Trigonal PbPtBr6 from first principles

PbPtBr6 was derived from PbPtF6 (R-3m) by replacing F by Br.

The geometry is from PBE (VASP, 520 eV cutoff) under symmetry constraints. Single-point runs followed with the hybrid HSE06@PBE (GPAW) and GLLB-SC (GPAW). Values from the machine-learned potential SevenNet-l3i5 follow a separate relaxation.

Computing times, on virtual CPUs of a shared server
Method | k-points | One run
PBE (VASP) | 4×4×4 | not given
GLLB-SC (GPAW) | 4×4×4 | 2 min on 2 CPUs
HSE06@PBE (GPAW) | 3×3×3 | 2.9 min on 4 CPUs
SevenNet-l3i5 | n/a | under 1 s on 1 CPU
One run is the wall time to compute the 8-atom cell from scratch, at fixed geometry with those k-points, plus any analysis of its bands, orbitals and charges, which differs between methods.

The cell's proportions changed by 62% as it relaxed. A machine-learned potential finds that this structure, once disturbed, distorts and gains at least 10 meV per atom. Spin-orbit coupling is left out of the properties listed below, though the crystal holds Pb and Pt. The formation energy's elemental references include the Br2 molecule.

Property | Method and value
Band gap (eV) | PBE gives 1.10, HSE06@PBE gives 1.99, GLLB-SC gives 1.94
Formation energy (eV/atom) | PBE gives −0.624, SevenNet-l3i5 gives −0.607
Volume per atom (Å³) | PBE gives 42.02, SevenNet-l3i5 gives 36.37
Bulk modulus (GPa) | SevenNet-l3i5 gives 15
Harmonic-mean electron mass (m_e) | PBE gives 0.521

In PBE the gap is indirect; the valence edge is mainly Br p; the conduction edge is mainly Pt d and Br p.

At 0 K, SevenNet-l3i5 finds a vibration that is very soft or unstable.

data_PbPtBr6
_symmetry_space_group_name_H-M 'R-3m'
_symmetry_Int_Tables_number 166
_cell_length_a 12.528
_cell_length_b 12.528
_cell_length_c 7.419
_cell_angle_alpha 90
_cell_angle_beta 90
_cell_angle_gamma 120
loop_
_atom_site_label
_atom_site_fract_x
_atom_site_fract_y
_atom_site_fract_z
Br1 0.0947 0.1894 0.1942
Pt1 0 0 0
Pb1 0 0 0.5

Pt has 6 Br at 2.51 Å; Pb has 6 Br at 3.06 Å.